InGa2AlSb2As2 (Cm)

This crystal was built from InGa2AlSb4 (Cm; itself made from GaAlSb2 by substitution) by replacing 50% of the Sb by As in an ordered pattern.

Our DFT code relaxed the cell in PBE, with our DFT code's soft PAW datasets, plane waves to 420 eV, Gaussian smearing of 0.02 eV. That geometry also served for mBJ (VASP). A copy was also relaxed with the machine-learned potential PET-OMAD-S.

Computing times, on virtual CPUs of a shared Intel Xeon (Granite Rapids) server
Method | k-points | One run
PBE (our DFT code) | 6×6×3 | 2.5 min on 1 CPU
mBJ (VASP) | 6×6×3 | not given
HSEsol (VASP) | 3×3×2 | not given
PET-OMAD-S | n/a | under 1 s on 1 CPU
One run is the wall time to compute the 8-atom cell from scratch, at fixed geometry with those k-points, plus any analysis of its bands, orbitals and charges, which differs between methods.

The crystal is monoclinic (Cm). Its primitive cell in extended XYZ format, in Å:
8
Lattice="7.1463 -2.1568 0.0113 7.1463 2.1568 0.0113 -1.2901 0 7.3381" pbc="T T T"
Al 6.602 0 3.57
Ga 2.659 0 5.595
Ga 10.335 0 1.778
In 14.195 0 0.115
As 10.281 0 6.918
As 7.848 0 1.451
Sb 0.055 0 4.995
Sb 3.932 0 3.192

Al has 1 As at 2.46 and 3 Sb at 2.66 to 2.70 Å; In has 3 As at 2.67 to 2.68 and 1 Sb at 2.83 Å; Ga has 2 As at 2.51 to 2.57 and 2 Sb at 2.67 to 2.72 Å.

Method | Band gap (eV) | Formation energy (eV/atom) | Volume per atom (Å³) | Bulk modulus (GPa)
PBE | 0.00 | −0.223 | 28.28 | 50
mBJ | 0.51 | n/a | n/a | n/a
PET-OMAD-S | n/a | −0.183 | 27.04 | 53

It has no band gap in PBE.

At 0 K, PBE finds no imaginary vibration at the zone centre. Its PBE energy of mixing from InGa2AlSb4 and InGa2AlAs4 in the Cm structure is +19 meV/atom.